Relaxed structures: CoNi2RhAl4

The Ni and Rh atoms of CoNi2RhAl4 were arranged in different patterns on the sites that they share. All patterns used one cell of 16 atoms with 6 of these sites, and the atoms and the lattice relaxed.

CoNi2RhAl4 (P4/mmm), spin-polarized, relaxed in PBEsol (VASP):
{"group": "P4/mmm", "cell": {"a": 5.782, "c": 2.879}, "sites": [["Al", "4k", 0.2575, 0.2575, 0.5], ["Co", "1c", 0.5, 0.5, 0], ["Ni", "2f", 0, 0.5, 0], ["Rh", "1a", 0, 0, 0]]}
